Relaxed structures: CaAlSiO4F

In CaAlSiO4F, a fraction x of the Si atoms was replaced by Ge. Every composition used one cell of 16 atoms with 2 of these sites, and the atoms and the lattice relaxed.

CaAlSiO4F (C2/c), relaxed in HSE06:
{"group": "C2/c", "cell": {"a": 6.46, "b": 8.497, "c": 6.958, "beta": 115.04}, "sites": [["Al", "4a", 0, 0, 0], ["Ca", "4e", 0, 0.3354, 0.75], ["F", "4e", 0, 0.0672, 0.75], ["O", "8f", 0.0969, 0.2055, 0.1113], ["O", "8f", 0.1962, 0.4348, 0.4054], ["Si", "4e", 0, 0.3144, 0.25]]}

CaAlSiO4F (C2/c), relaxed in PBEsol:
{"group": "C2/c", "cell": {"a": 6.448, "b": 8.504, "c": 6.939, "beta": 114.94}, "sites": [["Al", "4a", 0, 0, 0], ["Ca", "4e", 0, 0.3364, 0.75], ["F", "4e", 0, 0.0691, 0.75], ["O", "8f", 0.0995, 0.2053, 0.1113], ["O", "8f", 0.1957, 0.4353, 0.4084], ["Si", "4e", 0, 0.3142, 0.25]]}

CaAlSiO4F (C2/c), relaxed in PBE0:
{"group": "C2/c", "cell": {"a": 6.458, "b": 8.496, "c": 6.954, "beta": 115.03}, "sites": [["Al", "4a", 0, 0, 0], ["Ca", "4e", 0, 0.3354, 0.75], ["F", "4e", 0, 0.0673, 0.75], ["O", "8f", 0.097, 0.2055, 0.1114], ["O", "8f", 0.1962, 0.4348, 0.4056], ["Si", "4e", 0, 0.3144, 0.25]]}

Ca2Al2SiGeO8F2 (C2), relaxed in PBEsol:
{"group": "C2", "cell": {"a": 6.516, "b": 8.596, "c": 7.011, "beta": 115.24}, "sites": [["Al", "4c", 0.0021, 0.0016, 0.7544], ["Ca", "2a", 0, 0.6649, 0], ["Ca", "2b", 0, 0.3355, 0.5], ["F", "2a", 0, 0.9313, 0], ["F", "2b", 0, 0.0671, 0.5], ["Ge", "2b", 0, 0.6887, 0.5], ["O", "4c", 0.0969, 0.206, 0.8615], ["O", "4c", 0.1056, 0.799, 0.3506], ["O", "4c", 0.1964, 0.4351, 0.1563], ["O", "4c", 0.1999, 0.5571, 0.6704], ["Si", "2a", 0, 0.3148, 0]]}

Ca2Al2SiGeO8F2 (C2), relaxed in r2SCAN:
{"group": "C2", "cell": {"a": 6.512, "b": 8.596, "c": 6.994, "beta": 115.09}, "sites": [["Al", "4c", 0.0021, 0.0015, 0.7544], ["Ca", "2a", 0, 0.6656, 0], ["Ca", "2b", 0, 0.3348, 0.5], ["F", "2a", 0, 0.9328, 0], ["F", "2b", 0, 0.0658, 0.5], ["Ge", "2b", 0, 0.6883, 0.5], ["O", "4c", 0.0957, 0.206, 0.8617], ["O", "4c", 0.104, 0.7991, 0.3509], ["O", "4c", 0.1965, 0.4341, 0.1556], ["O", "4c", 0.2006, 0.5582, 0.6691], ["Si", "2a", 0, 0.3149, 0]]}

Ca2Al2SiGeO8F2 (C2), relaxed in PBE0:
{"group": "C2", "cell": {"a": 6.528, "b": 8.59, "c": 7.029, "beta": 115.36}, "sites": [["Al", "4c", 0.0019, 0.0015, 0.7545], ["Ca", "2a", 0, 0.6661, 0], ["Ca", "2b", 0, 0.3344, 0.5], ["F", "2a", 0, 0.9332, 0], ["F", "2b", 0, 0.0654, 0.5], ["Ge", "2b", 0, 0.6885, 0.5], ["O", "4c", 0.0946, 0.2062, 0.8619], ["O", "4c", 0.1027, 0.7988, 0.351], ["O", "4c", 0.1967, 0.4345, 0.1535], ["O", "4c", 0.201, 0.5578, 0.6663], ["Si", "2a", 0, 0.3149, 0]]}

CaAlGeO4F (C2/c), relaxed in PBEsol:
{"group": "C2/c", "cell": {"a": 6.584, "b": 8.692, "c": 7.076, "beta": 115.54}, "sites": [["Al", "4a", 0, 0, 0], ["Ca", "4e", 0, 0.3342, 0.75], ["F", "4e", 0, 0.0668, 0.75], ["Ge", "4e", 0, 0.3119, 0.25], ["O", "8f", 0.1033, 0.2016, 0.1011], ["O", "8f", 0.2008, 0.4426, 0.4181]]}

CaAlGeO4F (C2/c), relaxed in r2SCAN:
{"group": "C2/c", "cell": {"a": 6.58, "b": 8.692, "c": 7.058, "beta": 115.35}, "sites": [["Al", "4a", 0, 0, 0], ["Ca", "4e", 0, 0.3335, 0.75], ["F", "4e", 0, 0.0655, 0.75], ["Ge", "4e", 0, 0.3123, 0.25], ["O", "8f", 0.1019, 0.2014, 0.1015], ["O", "8f", 0.2013, 0.4415, 0.417]]}

CaAlGeO4F (C2/c), relaxed in PBE0:
{"group": "C2/c", "cell": {"a": 6.599, "b": 8.687, "c": 7.097, "beta": 115.67}, "sites": [["Al", "4a", 0, 0, 0], ["Ca", "4e", 0, 0.3329, 0.75], ["F", "4e", 0, 0.065, 0.75], ["Ge", "4e", 0, 0.3122, 0.25], ["O", "8f", 0.1005, 0.2017, 0.1017], ["O", "8f", 0.2017, 0.4419, 0.4141]]}
